Computed properties of CaPdTe (F-43m)

The starting structure is a calculated one from the Alexandria database (agm001237936).

How was it computed?
We optimised the atoms and lattice with plane-wave r2SCAN in VASP, keeping the symmetry. We then ran the hybrid HSE06 (VASP) and RPA@r2SCAN (VASP) on the result. For comparison we relaxed it with PBEsol (Quantum ESPRESSO).

Computing times, on virtual CPUs of a shared Intel Xeon server
Method | k-points | One run
r2SCAN (VASP) | 10×10×10 | not given
r2SCAN (GPAW) | 10×10×10 | 2.5 min on 2 CPUs
PBEsol (Quantum ESPRESSO) | 10×10×10 | not given
LAK (VASP) | 10×10×10 | not given
r2SCAN-L (VASP) | 10×10×10 | not given
HSE06 (VASP) | 10×10×10 | not given
B1WC (VASP) | 4×4×4 | not given
RPA@r2SCAN (VASP) | n/a | not given
One run is the wall time to compute the 3-atom cell from scratch, at fixed geometry with those k-points, plus any analysis of its bands, orbitals and charges, which differs between methods. HSE06 (VASP) takes its exact exchange from every second k-point along each axis. Semilocal runs correct the energies, forces and stresses of B1WC (VASP) for a coarse k-mesh, and a single run's time leaves them out. The RPA's time for a cell covers about twenty starts of its program, on the primitive cell and several k-meshes, which count as one run.

Spin-orbit coupling is left out of the properties listed below, though the crystal holds Te. The RPA's numerical error is about 5 meV per atom in a crystal with a clear gap and 15 in one without, or at times three times that, so it doesn't resolve smaller differences.

Where are the atoms?
The crystal is cubic (F-43m). Its primitive cell in extended XYZ format, in Å:
3
Lattice="0 3.326 3.326 3.326 0 3.326 3.326 3.326 0" pbc="T T T"
Ca 0 0 0
Pd 4.989 4.989 4.989
Te 3.326 3.326 3.326

What does the calculation predict?
Property | Method and value
Band gap (eV) | r2SCAN gives 0.43, HSE06 gives 0.79, PBEsol gives 0.04
Formation energy (eV/atom) | r2SCAN gives −1.191, PBEsol gives −1.073, RPA@r2SCAN gives −1.157
Volume per atom (Å³) | r2SCAN gives 24.53, PBEsol gives 23.74
Bulk modulus (GPa) | PBEsol gives 71
Harmonic-mean electron mass (m_e) | r2SCAN gives 0.059
Harmonic-mean hole mass (m_e) | r2SCAN gives 0.13
Shear modulus (GPa) | PBEsol gives 33
Debye temperature from elasticity (K) | PBEsol gives 263
Highest TO phonon at Γ (cm⁻¹) | r2SCAN gives 192, PBEsol gives 195

In r2SCAN the gap is direct; the valence edge is mainly Pd d and Te p; the conduction edge is mainly Pd s and Te s.

What is known of its stability?
At 0 K, r2SCAN finds no imaginary vibration at the zone centre.